Relaxed structures: CaOCl

In CaOCl, a fraction x of the O atoms was replaced by S. Every composition used one cell of 12 atoms with 4 of these sites, and the atoms and the lattice relaxed.

CaOCl (C2/m), relaxed in HSE06+D3 (VASP):
{"group": "C2/m", "cell": {"a": 6.233, "b": 4.368, "c": 8.788, "beta": 94.07}, "sites": [["Ca", "4i", 0.1997, 0, 0.8358], ["Cl", "4i", 0.1962, 0, 0.3261], ["O", "4g", 0, 0.3311, 0]]}

CaOCl (C2/m), relaxed in rev-vdW-DF2 (VASP):
{"group": "C2/m", "cell": {"a": 6.221, "b": 4.369, "c": 8.602, "beta": 93.38}, "sites": [["Ca", "4i", 0.2037, 0, 0.8316], ["Cl", "4i", 0.192, 0, 0.3336], ["O", "4g", 0, 0.3269, 0]]}

CaOCl (C2/m), relaxed in r2SCAN+D3(BJ) (VASP):
{"group": "C2/m", "cell": {"a": 6.19, "b": 4.387, "c": 8.525, "beta": 93.38}, "sites": [["Ca", "4i", 0.2026, 0, 0.831], ["Cl", "4i", 0.1954, 0, 0.3343], ["O", "4g", 0, 0.3288, 0]]}

Ca4SO3Cl4 (C2), unstable to distortion according to a learned potential, relaxed in rev-vdW-DF2 (VASP):
{"group": "C2", "cell": {"a": 18.443, "b": 4.366, "c": 6.649, "beta": 109.28}, "sites": [["Ca", "4c", 0.0864, 0.4802, 0.8034], ["Ca", "4c", 0.0946, 0.9848, 0.2675], ["Cl", "4c", 0.1674, 0.4805, 0.489], ["Cl", "4c", 0.172, 0.9808, 0.9892], ["O", "2a", 0, 0.2967, 0], ["O", "2a", 0, 0.6447, 0], ["O", "2b", 0, 0.297, 0.5], ["S", "2b", 0, 0.9091, 0.5]]}

Ca4SO3Cl4 (C2), unstable to distortion according to a learned potential, relaxed in r2SCAN+D3(BJ) (VASP):
{"group": "C2", "cell": {"a": 18.341, "b": 4.372, "c": 6.637, "beta": 109.43}, "sites": [["Ca", "4c", 0.0868, 0.4811, 0.8039], ["Ca", "4c", 0.0948, 0.985, 0.2677], ["Cl", "4c", 0.1677, 0.4806, 0.4891], ["Cl", "4c", 0.1724, 0.9815, 0.9896], ["O", "2a", 0, 0.299, 0], ["O", "2a", 0, 0.6442, 0], ["O", "2b", 0, 0.2917, 0.5], ["S", "2b", 0, 0.9087, 0.5]]}

Ca2SOCl2 (C2), relaxed in HSE06+D3 (VASP):
{"group": "C2", "cell": {"a": 7.092, "b": 4.37, "c": 8.945, "beta": 90.71}, "sites": [["Ca", "4c", 0.1735, 0.9557, 0.8061], ["Cl", "4c", 0.174, 0.9523, 0.3395], ["O", "2a", 0, 0.7822, 0], ["S", "2a", 0, 0.4018, 0]]}

Ca2SOCl2 (C2), relaxed in rev-vdW-DF2 (VASP):
{"group": "C2", "cell": {"a": 7.075, "b": 4.369, "c": 8.722, "beta": 90.88}, "sites": [["Ca", "4c", 0.1751, 0.954, 0.8007], ["Cl", "4c", 0.1736, 0.9509, 0.3477], ["O", "2a", 0, 0.7895, 0], ["S", "2a", 0, 0.4006, 0]]}

Ca2SOCl2 (C2), relaxed in r2SCAN+D3(BJ) (VASP):
{"group": "C2", "cell": {"a": 7.082, "b": 4.374, "c": 8.643, "beta": 90.88}, "sites": [["Ca", "4c", 0.1752, 0.9552, 0.7995], ["Cl", "4c", 0.1735, 0.9517, 0.3491], ["O", "2a", 0, 0.7851, 0], ["S", "2a", 0, 0.4011, 0]]}

Ca4S3OCl4 (C2), unstable to distortion according to a learned potential, relaxed in rev-vdW-DF2 (VASP):
{"group": "C2", "cell": {"a": 16.831, "b": 4.938, "c": 6.949, "beta": 111.7}, "sites": [["Ca", "4c", 0.1046, 0.9781, 0.2896], ["Ca", "4c", 0.1282, 0.4725, 0.8135], ["Cl", "4c", 0.1829, 0.9736, 0.9898], ["Cl", "4c", 0.186, 0.4808, 0.4808], ["O", "2a", 0, 0.8049, 0], ["S", "2a", 0, 0.4565, 0], ["S", "2b", 0, 0.1767, 0.5], ["S", "2b", 0, 0.7521, 0.5]]}

Ca4S3OCl4 (C2), unstable to distortion according to a learned potential, relaxed in r2SCAN+D3(BJ) (VASP):
{"group": "C2", "cell": {"a": 16.736, "b": 4.948, "c": 6.966, "beta": 112.05}, "sites": [["Ca", "4c", 0.1053, 0.9806, 0.2897], ["Ca", "4c", 0.1282, 0.4729, 0.814], ["Cl", "4c", 0.1828, 0.9739, 0.9898], ["Cl", "4c", 0.1867, 0.4824, 0.4827], ["O", "2a", 0, 0.7967, 0], ["S", "2a", 0, 0.4529, 0], ["S", "2b", 0, 0.1744, 0.5], ["S", "2b", 0, 0.7563, 0.5]]}

CaSCl (C2/m), relaxed in HSE06+D3 (VASP):
{"group": "C2/m", "cell": {"a": 7.199, "b": 5.146, "c": 7.626, "beta": 93.73}, "sites": [["Ca", "4i", 0.2088, 0, 0.7562], ["Cl", "4i", 0.1999, 0, 0.3765], ["S", "4g", 0, 0.2983, 0]]}

CaSCl (C2/m), relaxed in rev-vdW-DF2 (VASP):
{"group": "C2/m", "cell": {"a": 7.092, "b": 5.157, "c": 7.624, "beta": 93.75}, "sites": [["Ca", "4i", 0.2097, 0, 0.7549], ["Cl", "4i", 0.2057, 0, 0.3756], ["S", "4g", 0, 0.2954, 0]]}

CaSCl (C2/m), relaxed in r2SCAN+D3(BJ) (VASP):
{"group": "C2/m", "cell": {"a": 7.107, "b": 5.16, "c": 7.607, "beta": 93.57}, "sites": [["Ca", "4i", 0.2089, 0, 0.7549], ["Cl", "4i", 0.2046, 0, 0.3758], ["S", "4g", 0, 0.2982, 0]]}
